Relaxed structures: Zn2Sn2PAs3

In Zn2Sn2PAs3, one Zn atom in 12 was replaced by Ag or Cd. All runs used one cell of 48 atoms, in which the atoms and the lattice relaxed.

Zn2Sn2PAs3 (C2), relaxed in r2SCAN+D3(BJ)-ATM:
{"group": "C2", "cell": {"a": 12.958, "b": 5.794, "c": 5.775, "beta": 116.41}, "sites": [["As", "2a", 0, 0.7649, 0], ["As", "4c", 0.2499, 0.7405, 0.7766], ["P", "2b", 0, 0.2247, 0.5], ["Sn", "4c", 0.1244, 0.487, 0.3775], ["Zn", "4c", 0.1206, 0.9994, 0.8602]]}

Zn2Sn2PAs3 (C2), relaxed in HISS:
{"group": "C2", "cell": {"a": 12.955, "b": 5.797, "c": 5.786, "beta": 116.48}, "sites": [["As", "2a", 0, 0.7602, 0], ["As", "4c", 0.25, 0.7409, 0.7713], ["P", "2b", 0, 0.2293, 0.5], ["Sn", "4c", 0.1241, 0.487, 0.3777], ["Zn", "4c", 0.121, 0.9991, 0.8614]]}

Ag substituting for Zn in Zn2Sn2PAs3 (C2), 1 in 12, relaxed in r2SCAN:
48
Lattice="-3.9299 -8.7315 -5.2051 -3.9201 8.7302 -5.2105 5.171 0.0061 -10.4189" pbc="T T T"
As -1.382 -1.534 -16.797
As -1.438 4.303 -16.792
Ag -3.36 0.03 -16.404
As 1.235 1.535 -15.635
Zn -0.685 -2.916 -14.886
Zn -0.679 2.924 -14.878
As -2.56 1.426 -14.418
Sn 1.877 -5.876 -13.681
Sn 1.863 -0.074 -13.665
Sn 1.92 5.749 -13.656
P -0.069 -7.372 -13.12
P -0.064 -1.6 -13.007
P -0.03 4.239 -13.015
Sn -1.977 -5.881 -12.404
Sn -1.986 -0.053 -12.362
Sn -1.985 5.744 -12.362
As -4.019 -1.513 -11.579
As 2.484 1.413 -11.608
As -4.027 4.311 -11.574
Zn 0.593 -2.911 -11.134
Zn -5.919 -0.007 -11.139
Zn 0.594 2.927 -11.14
As -1.33 -4.293 -10.414
As -1.326 1.549 -10.394
As -1.389 7.34 -10.389
Zn -3.259 -2.92 -9.692
Zn 3.235 0.007 -9.733
Zn -3.275 2.904 -9.685
As 1.316 4.343 -9.253
As 1.358 -1.515 -9.244
As -5.177 1.395 -9.25
Sn -0.69 -5.904 -8.433
Sn -0.666 -0.069 -8.447
Sn -0.737 5.744 -8.443
P -2.637 -7.43 -7.806
P -2.599 -1.597 -7.831
P -2.646 4.19 -7.79
Sn -4.568 -5.891 -7.176
Sn -4.552 -0.096 -7.185
Sn -4.572 5.733 -7.168
As -0.068 1.399 -6.37
Zn -1.987 -2.895 -5.944
Zn -1.99 2.877 -5.93
As -3.916 -4.256 -5.228
As -3.916 7.353 -5.208
Zn 0.63 -0.012 -4.463
As -1.228 4.294 -4.064
As -1.269 -1.513 -4.028

Ag substituting for Zn in Zn2Sn2PAs3 (C2), 1 in 12, relaxed in PBEsol:
48
Lattice="-3.9211 -8.693 -5.1859 -3.9106 8.6911 -5.1905 5.1386 0.0058 -10.3644" pbc="T T T"
As -1.414 -1.525 -16.698
As -1.462 4.278 -16.699
Ag -3.366 0.03 -16.335
As 1.211 1.542 -15.561
Zn -0.697 -2.903 -14.811
Zn -0.691 2.914 -14.802
As -2.559 1.409 -14.381
Sn 1.854 -5.853 -13.616
Sn 1.841 -0.075 -13.601
Sn 1.901 5.724 -13.586
P -0.083 -7.357 -13.051
P -0.045 4.212 -12.954
P -0.08 -1.603 -12.946
Sn -1.986 -5.857 -12.35
Sn -1.995 -0.053 -12.307
Sn -1.995 5.718 -12.305
As -4.025 -1.51 -11.514
As 2.452 1.404 -11.535
As -4.034 4.286 -11.51
Zn 0.575 -2.897 -11.088
Zn -5.91 -0.006 -11.1
Zn 0.578 2.917 -11.094
As -1.337 -4.262 -10.368
As -1.333 1.558 -10.348
As -1.388 7.33 -10.347
Zn 3.213 0.008 -9.679
Zn -3.256 -2.907 -9.645
Zn -3.273 2.892 -9.638
As 1.351 -1.512 -9.216
As -5.159 1.384 -9.227
As 1.307 4.322 -9.224
Sn -0.693 -5.882 -8.398
Sn -0.671 -0.069 -8.41
Sn -0.744 5.721 -8.407
P -2.635 -7.407 -7.773
P -2.598 -1.599 -7.799
P -2.645 4.162 -7.758
Sn -4.547 -0.099 -7.155
Sn -4.56 -5.865 -7.147
Sn -4.565 5.705 -7.138
As -0.083 1.39 -6.324
Zn -1.987 -2.88 -5.926
Zn -1.991 2.864 -5.911
As -3.907 -4.222 -5.208
As -3.906 7.333 -5.187
Zn 0.622 -0.01 -4.434
As -1.22 4.272 -4.063
As -1.26 -1.51 -4.027

Ag substituting for Zn in Zn2Sn2PAs3 (C2), 1 in 12, relaxed in r2SCAN+D3(BJ)-ATM:
48
Lattice="-3.9149 -8.6954 -5.184 -3.9057 8.6946 -5.1897 5.1486 0.0061 -10.3748" pbc="T T T"
As -1.38 -1.528 -16.722
As -1.436 4.286 -16.72
Ag -3.349 0.033 -16.337
As 1.228 1.531 -15.57
Zn -0.683 -2.905 -14.823
Zn -0.676 2.914 -14.817
As -2.549 1.421 -14.36
Sn 1.868 -5.852 -13.623
Sn 1.852 -0.073 -13.609
Sn 1.911 5.727 -13.598
P -0.073 -7.341 -13.067
P -0.066 -1.595 -12.952
P -0.032 4.221 -12.961
Sn -1.973 -5.856 -12.353
Sn -1.98 -0.054 -12.31
Sn -1.98 5.72 -12.311
As 2.471 1.407 -11.558
As -4.006 -1.507 -11.529
As -4.015 4.292 -11.525
Zn 0.588 -2.9 -11.087
Zn -5.897 -0.007 -11.094
Zn 0.59 2.915 -11.094
As -1.327 -4.274 -10.371
As -1.322 1.545 -10.351
As -1.386 7.313 -10.347
Zn -3.247 -2.908 -9.652
Zn 3.22 0.006 -9.693
Zn -3.264 2.892 -9.646
As 1.352 -1.51 -9.207
As -5.157 1.389 -9.214
As 1.31 4.325 -9.217
Sn -0.688 -5.881 -8.4
Sn -0.664 -0.069 -8.412
Sn -0.736 5.722 -8.409
P -2.627 -7.401 -7.774
P -2.59 -1.591 -7.799
P -2.637 4.172 -7.759
Sn -4.536 -0.096 -7.156
Sn -4.551 -5.867 -7.146
Sn -4.555 5.71 -7.139
As -0.07 1.393 -6.341
Zn -1.98 -2.883 -5.921
Zn -1.983 2.865 -5.906
As -3.9 -4.236 -5.206
As -3.902 7.325 -5.187
Zn 0.626 -0.011 -4.444
As -1.264 -1.507 -4.014
As -1.224 4.277 -4.049

Cd substituting for Zn in Zn2Sn2PAs3 (C2), 1 in 12, relaxed in r2SCAN:
48
Lattice="-3.933 -8.7568 -5.2089 -3.9347 8.7603 -5.2134 5.179 0.0023 -10.423" pbc="T T T"
As -1.318 -1.592 -16.829
As -1.441 4.328 -16.806
Cd -3.345 -0.004 -16.365
As 1.238 1.538 -15.64
Zn -0.67 -2.948 -14.879
Zn -0.662 2.954 -14.901
As -2.558 1.488 -14.358
Sn 1.908 -5.889 -13.69
Sn 1.861 -0.074 -13.669
Sn 1.919 5.752 -13.689
P -0.083 -7.355 -13.151
P -0.065 -1.603 -13.014
P -0.028 4.254 -13.022
Sn -2.002 -5.881 -12.404
Sn -1.99 -0.071 -12.353
Sn -2.002 5.742 -12.398
As -4.035 -1.514 -11.585
As 2.483 1.413 -11.614
As -4.042 4.33 -11.578
Zn -5.935 -0.002 -11.151
Zn 0.594 -2.92 -11.144
Zn 0.59 2.924 -11.149
As -1.336 -4.298 -10.418
As -1.334 1.548 -10.401
As -1.467 7.314 -10.382
Zn -3.271 -2.923 -9.698
Zn 3.237 -0.004 -9.745
Zn -3.281 2.915 -9.691
As 1.354 -1.519 -9.253
As -5.183 1.402 -9.26
As 1.315 4.349 -9.261
Sn -0.672 -0.072 -8.453
Sn -0.719 -5.903 -8.429
Sn -0.731 5.748 -8.436
P -2.648 -7.447 -7.81
P -2.607 -1.598 -7.833
P -2.657 4.215 -7.799
Sn -4.581 -5.911 -7.18
Sn -4.541 -0.076 -7.199
Sn -4.584 5.764 -7.179
As -0.081 1.408 -6.382
Zn -1.993 -2.9 -5.945
Zn -1.999 2.893 -5.937
As -3.914 -4.285 -5.226
As -3.93 7.38 -5.215
Zn 0.602 0.009 -4.465
As -1.233 4.306 -4.064
As -1.283 -1.51 -4.03

Cd substituting for Zn in Zn2Sn2PAs3 (C2), 1 in 12, relaxed in PBEsol:
48
Lattice="-3.9242 -8.7184 -5.1895 -3.9255 8.7213 -5.1935 5.1517 0.002 -10.372" pbc="T T T"
As -1.338 -1.587 -16.737
As -1.46 4.305 -16.717
Cd -3.35 -0.001 -16.302
As 1.22 1.545 -15.569
Zn -0.68 -2.935 -14.805
Zn -0.67 2.944 -14.831
As -2.553 1.478 -14.316
Sn 1.892 -5.865 -13.628
Sn 1.843 -0.075 -13.606
Sn 1.903 5.726 -13.625
P -0.094 -7.336 -13.092
P -0.077 -1.608 -12.955
P -0.039 4.224 -12.964
Sn -2.008 -5.856 -12.351
Sn -1.997 -0.073 -12.3
Sn -2.008 5.715 -12.344
As -4.04 -1.511 -11.521
As 2.457 1.404 -11.544
As -4.047 4.307 -11.514
Zn 0.58 -2.906 -11.099
Zn -5.926 -0.001 -11.112
Zn 0.576 2.912 -11.104
As -1.341 -4.265 -10.373
As -1.339 1.556 -10.357
As -1.471 7.299 -10.338
Zn -3.267 -2.909 -9.653
Zn 3.219 -0.005 -9.694
Zn -3.277 2.904 -9.646
As 1.349 -1.516 -9.227
As -5.164 1.392 -9.24
As 1.309 4.327 -9.235
Sn -0.723 -5.879 -8.393
Sn -0.676 -0.073 -8.417
Sn -0.735 5.723 -8.399
P -2.646 -7.425 -7.777
P -2.604 -1.602 -7.801
P -2.654 4.184 -7.767
Sn -4.573 -5.886 -7.152
Sn -4.533 -0.077 -7.17
Sn -4.576 5.736 -7.151
As -0.095 1.399 -6.339
Zn -1.992 -2.885 -5.927
Zn -1.999 2.882 -5.918
As -3.905 -4.25 -5.207
As -3.92 7.36 -5.196
Zn 0.595 0.013 -4.438
As -1.223 4.284 -4.063
As -1.274 -1.506 -4.029

Cd substituting for Zn in Zn2Sn2PAs3 (C2), 1 in 12, relaxed in r2SCAN+D3(BJ)-ATM:
48
Lattice="-3.9176 -8.7206 -5.1881 -3.9191 8.7241 -5.1928 5.1562 0.0024 -10.3797" pbc="T T T"
As -1.315 -1.586 -16.758
As -1.439 4.31 -16.735
Cd -3.334 -0.004 -16.3
As 1.23 1.534 -15.576
Zn -0.669 -2.937 -14.817
Zn -0.66 2.943 -14.841
As -2.548 1.482 -14.302
Sn 1.9 -5.865 -13.634
Sn 1.851 -0.073 -13.613
Sn 1.91 5.729 -13.633
P -0.085 -7.326 -13.098
P -0.067 -1.599 -12.96
P -0.029 4.235 -12.969
Sn -1.996 -5.856 -12.353
Sn -1.985 -0.071 -12.302
Sn -1.996 5.718 -12.347
As 2.47 1.407 -11.564
As -4.022 -1.508 -11.536
As -4.029 4.311 -11.529
Zn 0.59 -2.908 -11.098
Zn -5.912 -0.002 -11.106
Zn 0.585 2.912 -11.104
As -1.332 -4.277 -10.375
As -1.33 1.545 -10.359
As -1.464 7.286 -10.34
Zn -3.258 -2.911 -9.659
Zn 3.223 -0.005 -9.705
Zn -3.268 2.904 -9.652
As 1.349 -1.513 -9.217
As -5.161 1.395 -9.225
As 1.309 4.331 -9.225
Sn -0.717 -5.879 -8.395
Sn -0.669 -0.072 -8.419
Sn -0.729 5.725 -8.401
P -2.639 -7.418 -7.778
P -2.596 -1.593 -7.802
P -2.647 4.195 -7.767
Sn -4.564 -5.886 -7.151
Sn -4.523 -0.075 -7.17
Sn -4.567 5.74 -7.15
As -0.082 1.402 -6.354
Zn -1.985 -2.888 -5.922
Zn -1.992 2.881 -5.914
As -3.898 -4.265 -5.205
As -3.914 7.351 -5.195
Zn 0.598 0.01 -4.446
As -1.227 4.288 -4.05
As -1.277 -1.504 -4.016

Cd substituting for Zn in Zn2Sn2PAs3 (C2), 1 in 12, relaxed in HISS:
48
Lattice="-3.9097 -8.7261 -5.1898 -3.9108 8.7289 -5.1937 5.1652 0.002 -10.3972" pbc="T T T"
As -1.292 -1.579 -16.803
As -1.404 4.315 -16.779
Cd -3.311 -0.007 -16.304
As 1.249 1.507 -15.594
Zn -0.649 2.936 -14.864
Zn -0.655 -2.936 -14.845
As -2.549 1.479 -14.296
Sn 1.908 -5.87 -13.649
Sn 1.867 -0.074 -13.628
Sn 1.917 5.731 -13.649
P -0.066 -7.314 -13.098
P -0.05 -1.572 -12.978
P -0.018 4.26 -12.985
Sn -1.976 -5.864 -12.365
Sn -1.977 5.722 -12.36
Sn -1.965 -0.071 -12.318
As -3.991 -1.506 -11.572
As 2.498 1.41 -11.603
As -3.999 4.317 -11.566
Zn 0.603 -2.912 -11.106
Zn -5.895 -0.004 -11.105
Zn 0.6 2.911 -11.11
As -1.321 -4.307 -10.386
As -1.318 1.516 -10.37
As -1.44 7.267 -10.353
Zn -3.248 -2.914 -9.672
Zn 3.231 -0.005 -9.718
Zn -3.257 2.903 -9.666
As 1.343 -1.51 -9.202
As -5.163 1.4 -9.202
As 1.308 4.333 -9.209
Sn -0.71 -5.882 -8.404
Sn -0.666 -0.073 -8.426
Sn -0.719 5.728 -8.41
P -2.627 -7.395 -7.785
P -2.59 -1.568 -7.806
P -2.635 4.226 -7.774
Sn -4.549 -5.891 -7.155
Sn -4.512 -0.076 -7.172
Sn -4.552 5.743 -7.154
As -0.062 1.405 -6.388
Zn -1.977 -2.894 -5.918
Zn -1.983 2.882 -5.912
As -3.893 -4.296 -5.206
As -3.907 7.328 -5.196
Zn 0.609 0.006 -4.462
As -1.281 -1.503 -3.994
As -1.238 4.294 -4.025
